Relaxed structures: Mo6MnSe8

In Mo6MnSe8, every Mn atom was replaced by Fe or Ni. Each began in the structure of Mo6MnSe8, and the atoms and the lattice relaxed within its symmetry.

Mo6MnSe8 (R-3), spin-polarized, unstable to distortion according to a learned potential, relaxed in PBEsol (GPAW):
{"group": "R-3", "cell": {"a": 9.482, "c": 11.142}, "sites": [["Mn", "3a", 0, 0, 0], ["Mo", "18f", 0.0212, 0.848, 0.3984], ["Se", "6c", 0, 0, 0.2201], ["Se", "18f", 0.0019, 0.3812, 0.7477]]}

Mo6FeSe8 (R-3), spin-polarized, unstable to distortion according to a learned potential, relaxed in PBEsol (GPAW):
{"group": "R-3", "cell": {"a": 9.471, "c": 11.015}, "sites": [["Fe", "3a", 0, 0, 0], ["Mo", "18f", 0.0223, 0.8486, 0.3968], ["Se", "6c", 0, 0, 0.2157], ["Se", "18f", 0.0029, 0.3831, 0.7477]]}

Mo6NiSe8 (R-3), spin-polarized, unstable to distortion according to a learned potential, relaxed in PBEsol (GPAW):
{"group": "R-3", "cell": {"a": 9.521, "c": 10.83}, "sites": [["Mo", "18f", 0.0225, 0.8487, 0.394], ["Ni", "3a", 0, 0, 0], ["Se", "6c", 0, 0, 0.2094], ["Se", "18f", 0.0004, 0.6176, 0.2535]]}
